YMn4Ni5In2 (P4/mbm)

The starting structure is that of HoNi9In2 (P4/mbm), with the Ni on one of its sites replaced by Mn, and Ho replaced by Y.

VASP relaxed the atoms and the lattice in PBE, with PBE PAW potentials (Mn_pv, Ni_pv, Y_sv, In_d), a 520 eV cutoff, Gaussian smearing of 0.1 eV and 3×3×6 k-points along the computed cell's own vectors. The spins are collinear and spin–orbit coupling is left out, so no moment has an orbital part. An atom's moment is the part within a sphere round it, so the atoms' moments needn't add up to the cell's. In a test, such moments on V to Ni lay typically 0.2 to 0.4 μB from measured ordered moments.

Computing times, on virtual CPUs of a shared server
Method | k-points | Work | Runs | Total CPU time
PBE (VASP) | 3×3×6 | 1 cell of 24 atoms, relaxed | 6 | 5.3 h
A total includes any relaxation, mostly from another method's geometry, and further runs for band edges, spin states, other properties or references, whose cells and meshes can differ.

The PBE formation energy is against the pure elements, each relaxed by the same method, and has no fitted corrections. In a test on known compounds, such values lay typically 0.05 eV per atom from measured enthalpies, and over 0.18 in one case of ten. It doesn't show whether the crystal is stable against other compounds.

The crystal is tetragonal, P4/mbm (No. 127), with a = 8.343 Å, c = 5.152 Å. These and the sites are of the conventional cell, and the computed one has 24 atoms.

Element | Site | Position | Spin moment in PBE (μB)
Mn | 8k | 0.1762, 0.3238, 0.2553 | 3.17
Ni | 2c | 0, 1/2, 1/2 | 0.45
Ni | 8j | 0.2095, 0.0672, 1/2 | 0.50
Y | 2a | 0, 0, 0 | −0.24
In | 4g | 0.3756, 0.1244, 0 | −0.08

Property | Method and value
Net spin moment of the 24-atom cell | PBE gives 29.63 μB
Formation energy | PBE gives −0.075 eV/atom
Volume | PBE gives 14.94 Å³ per atom

In PBE the state given has parallel spins, and no gap or one of under 0.1 eV. Its spins started with sizes of 4 μB on Mn and 1.5 μB on Ni. The crystal was relaxed from a start with parallel spins. No other order was tried, so the true one is left open. The relaxation kept the symmetry of the atoms and their starting spins. Any distortions of under 0.02 Å were then averaged out.